Computed properties of Sc3In3Ga2BAl3N12 (P3)

Sc3In3Ga2BAl3N12 was modelled from ScGa2AlN4 (P3m1; itself made from AlN by substitution) by replacing 16.7% of the Ga by B in an ordered pattern, then replacing 60% of the Ga by In in an ordered pattern.

How was it computed?
Our DFT code relaxed the cell in r2SCAN, with our DFT code's soft PAW datasets, plane waves to 500 eV, Gaussian smearing of 0.02 eV. That geometry also served for the hybrid HSE06 (VASP).

Computing times, on virtual CPUs of a shared Intel Xeon (Granite Rapids) server
Method | k-points | One run
r2SCAN (our DFT code) | 4×4×2 | 1.9 min on 1 CPU
r2SCAN (VASP) | 4×4×2 | not given
r2SCAN+D3(BJ)-ATM (our DFT code) | 4×4×2 | 52 s on 1 CPU
HSE06 (VASP) | 3×3×1 | not given
One run is the wall time to compute the 24-atom cell from scratch, at fixed geometry with those k-points, plus any analysis of its bands, orbitals and charges, which differs between methods.

Where are the atoms?
Trigonal, P3 (No. 143), with a = 5.676 Å, c = 10.554 Å
N 1c (2/3, 1/3, 0.4262), 1a (0, 0, 0.4482), 1b (1/3, 2/3, 0.4477), 3d (0.3775, 0.3002, 0.2110), 1c (2/3, 1/3, 0.9392), 1a (0, 0, 0.9458), 1b (1/3, 2/3, 0.9311), 3d (0.0209, 0.6652, 0.6687)
Al 3d (0.0004, 0.6633, 0.4901)
Sc 3d (0.6656, 0.0046, 0.0097)
B 1c (2/3, 1/3, 0.2692)
Ga 1a (0, 0, 0.2646), 1b (1/3, 2/3, 0.7383)
In 1b (1/3, 2/3, 0.2503), 1c (2/3, 1/3, 0.7400), 1a (0, 0, 0.7409)

What does the calculation predict?
Property | Method and value
Band gap (eV) | r2SCAN gives 1.65, HSE06 gives 2.37
Formation energy (eV/atom) | r2SCAN gives −0.947
Volume per atom (Å³) | r2SCAN gives 12.27

In r2SCAN the gap is direct in this ordered cell; the valence edge is mainly N p.

What is known of its stability?
At 0 K, PBEsol in our DFT code finds no imaginary vibration at the zone centre. Its r2SCAN energy of mixing from Sc3Ga5BAl3N12 and Sc3In5BAl3N12 in the P31m structure is +9 meV/atom.